Relaxed structures: Ga6P5As

The amount of Ge in Ga6P5As was varied, by putting it in place of one Ga atom (site 5 of 6) in cells of 24 and 12 atoms. In each cell the atoms and the lattice relaxed.

Ga6P5As (Pm), relaxed in PBEsol (VASP):
{"group": "Pm", "cell": {"a": 6.701, "b": 3.873, "c": 9.479, "beta": 90.03}, "sites": [["As", "1a", 0.3336, 0, 0.4172], ["Ga", "1a", 0.3334, 0, 0.6739], ["Ga", "1a", 0.6738, 0, 0.3313], ["Ga", "1a", 0.9989, 0, 0.9979], ["Ga", "1b", 0.1595, 0.5, 0.3285], ["Ga", "1b", 0.501, 0.5, 0.0022], ["Ga", "1b", 0.8335, 0.5, 0.6662], ["P", "1a", 0.6681, 0, 0.0833], ["P", "1a", 0.9984, 0, 0.7496], ["P", "1b", 0.1651, 0.5, 0.0801], ["P", "1b", 0.5017, 0.5, 0.7533], ["P", "1b", 0.833, 0.5, 0.4166]]}

Ga6P5As (Pm), relaxed in LDA (GPAW):
{"group": "Pm", "cell": {"a": 6.692, "b": 3.869, "c": 9.466, "beta": 90.04}, "sites": [["As", "1a", 0.3336, 0, 0.4172], ["Ga", "1a", 0.3334, 0, 0.6731], ["Ga", "1a", 0.6729, 0, 0.3316], ["Ga", "1a", 0.999, 0, 0.9982], ["Ga", "1b", 0.1604, 0.5, 0.329], ["Ga", "1b", 0.501, 0.5, 0.002], ["Ga", "1b", 0.8334, 0.5, 0.6662], ["P", "1a", 0.6679, 0, 0.0833], ["P", "1a", 0.9984, 0, 0.7496], ["P", "1b", 0.1653, 0.5, 0.0803], ["P", "1b", 0.5016, 0.5, 0.7529], ["P", "1b", 0.833, 0.5, 0.4166]]}

Ge substituting for Ga (site 5 of 6) in Ga6P5As (Pm), 8.33% Ge, relaxed in PBEsol (VASP):
24
Lattice="0.0148 -6.7392 3.876 -0.0148 6.7392 3.876 -9.4711 0.0145 3.876" pbc="T T T"
Ga -3.085 -4.48 3.892
Ga -6.322 -2.189 3.883
P -2.375 0.005 3.895
Ga -0.01 -0.01 3.869
As -5.53 2.262 3.878
Ga -3.1 2.259 3.86
Ga -0.025 6.73 3.883
Ga -9.424 -3.354 5.814
P -2.326 -3.346 5.814
P -5.53 -1.107 5.814
Ga -3.174 -1.14 5.814
P -8.722 1.134 5.814
Ga -6.367 1.084 5.814
P -2.327 3.346 5.814
Ga -9.455 3.391 5.814
P -5.544 5.636 5.814
Ge -3.155 5.593 5.814
Ga -6.322 -2.189 7.745
P -2.375 0.005 7.733
As -5.53 2.262 7.75
P -8.693 4.521 7.75
P -8.678 -2.218 7.754
P -8.729 1.121 9.69
Ga -6.368 1.093 9.69

Ge substituting for Ga (site 5 of 6) in Ga6P5As (Pm), 8.33% Ge, relaxed in LDA (GPAW):
24
Lattice="0.0151 -6.7297 3.8698 -0.0151 6.7297 3.8698 -9.4523 0.0149 3.8698" pbc="T T T"
Ga -3.086 -4.474 3.886
Ga -6.303 -2.192 3.876
P -2.375 0.002 3.881
Ga -0.012 -0.01 3.861
As -5.521 2.258 3.871
Ga -3.102 2.256 3.854
Ga -0.027 6.72 3.878
Ga -9.406 -3.348 5.805
P -2.324 -3.341 5.805
P -5.518 -1.104 5.805
Ga -3.166 -1.136 5.805
P -8.704 1.134 5.805
Ga -6.35 1.089 5.805
P -2.328 3.347 5.805
Ga -9.437 3.387 5.805
P -5.521 5.628 5.805
Ge -3.146 5.583 5.805
P -8.659 -2.215 7.742
Ga -6.303 -2.192 7.734
P -2.375 0.002 7.729
As -5.521 2.258 7.738
P -8.674 4.515 7.737
P -8.714 1.12 9.675
Ga -6.352 1.095 9.675

Ge substituting for Ga (site 5 of 6) in Ga6P5As (Pm), 16.7% Ge, relaxed in PBEsol (VASP):
12
Lattice="0 0 -3.9259 0.0423 -6.7054 0 -9.434 0.0533 0" pbc="T T T"
P -8.666 -5.56 -1.963
Ga -6.307 -5.582 -1.963
P -2.299 -3.354 -1.963
Ga -9.368 -3.292 -1.963
P -5.513 -1.074 -1.963
Ge -3.128 -1.101 -1.963
As -5.478 -4.436 0
Ga -3.051 -4.437 0
P -8.638 -2.183 0
Ga -6.282 -2.15 0
P -2.375 0.006 0
Ga -0.005 -0.019 0

Ge substituting for Ga (site 5 of 6) in Ga6P5As (Pm), 16.7% Ge, relaxed in LDA (GPAW):
12
Lattice="0 0 -3.9205 0.0442 -6.6911 0 -9.4109 0.0561 0" pbc="T T T"
Ga -6.287 -5.563 -1.96
P -8.646 -5.545 -1.96
Ga -9.345 -3.281 -1.96
P -2.299 -3.34 -1.96
P -5.487 -1.069 -1.96
Ge -3.118 -1.096 -1.96
As -5.465 -4.426 0
Ga -3.05 -4.429 0
P -8.611 -2.176 0
Ga -6.256 -2.147 0
P -2.377 0 0
Ga -0.008 -0.02 0

Ge substituting for Ga (site 5 of 6) in Ga6P5As (Pm), 16.7% Ge, relaxed in rSCAN (GPAW):
12
Lattice="0 0 -3.9476 0.0673 -6.7386 0 -9.5336 0.0881 0" pbc="T T T"
P -8.728 -5.556 -1.974
Ga -6.352 -5.574 -1.974
P -2.306 -3.374 -1.974
Ga -9.465 -3.287 -1.974
Ge -3.16 -1.095 -1.974
P -5.562 -1.04 -1.974
Ga -3.077 -4.463 0
As -5.517 -4.425 0
P -8.717 -2.165 0
Ga -6.34 -2.13 0
P -2.4 0.01 0
Ga -0.009 -0.02 0
